Relaxed structures: In3S4

In In3S4, one In atom in 12 (6-fold site) was replaced by V, Zr or Ru. All runs used one cell of 28 atoms, in which the atoms and the lattice relaxed.

V substituting for In (6-fold site) in In3S4 (I41/amd), 1 in 12, spin-polarized, relaxed in PBEsol:
{"group": "P2/m", "cell": {"a": 7.693, "b": 7.68, "c": 10.92, "beta": 90.21}, "sites": [["In", "1b", 0, 0.5, 0], ["In", "1e", 0.5, 0.5, 0], ["In", "1g", 0.5, 0, 0.5], ["In", "2m", 0.2385, 0, 0.8677], ["In", "2n", 0.2421, 0.5, 0.615], ["In", "4o", 0.2504, 0.25, 0.2535], ["S", "2m", 0.0186, 0, 0.2785], ["S", "2m", 0.4857, 0, 0.2566], ["S", "2n", 0.015, 0.5, 0.2403], ["S", "2n", 0.4876, 0.5, 0.2455], ["S", "4o", 0.2326, 0.2166, 0.4926], ["S", "4o", 0.2492, 0.2645, 0.0096], ["V", "1c", 0, 0, 0.5]]}

Zr substituting for In (6-fold site) in In3S4 (I41/amd), 1 in 12, relaxed in PBEsol:
{"group": "P2/m", "cell": {"a": 7.795, "b": 7.7, "c": 11.052, "beta": 90.61}, "sites": [["In", "1b", 0, 0.5, 0], ["In", "1e", 0.5, 0.5, 0], ["In", "1g", 0.5, 0, 0.5], ["In", "2m", 0.2481, 0, 0.869], ["In", "2n", 0.2426, 0.5, 0.6251], ["In", "4o", 0.2527, 0.2513, 0.2499], ["S", "2m", 0.0193, 0, 0.2686], ["S", "2m", 0.4821, 0, 0.2583], ["S", "2n", 0.0163, 0.5, 0.2386], ["S", "2n", 0.4897, 0.5, 0.2396], ["S", "4o", 0.2413, 0.2287, 0.491], ["S", "4o", 0.2495, 0.267, 0.0091], ["Zr", "1c", 0, 0, 0.5]]}

Ru substituting for In (6-fold site) in In3S4 (I41/amd), 1 in 12, relaxed in PBEsol:
{"group": "P2/m", "cell": {"a": 7.585, "b": 7.74, "c": 10.839, "beta": 91.95}, "sites": [["In", "1b", 0, 0.5, 0], ["In", "1c", 0, 0, 0.5], ["In", "1e", 0.5, 0.5, 0], ["In", "2m", 0.2593, 0, 0.866], ["In", "2n", 0.1737, 0.5, 0.5755], ["In", "4o", 0.2686, 0.2574, 0.2519], ["Ru", "1g", 0.5, 0, 0.5], ["S", "2m", 0.0225, 0, 0.2532], ["S", "2m", 0.4886, 0, 0.2821], ["S", "2n", 0.0283, 0.5, 0.2329], ["S", "2n", 0.4905, 0.5, 0.7559], ["S", "4o", 0.2554, 0.2609, 0.0082], ["S", "4o", 0.2739, 0.2061, 0.489]]}
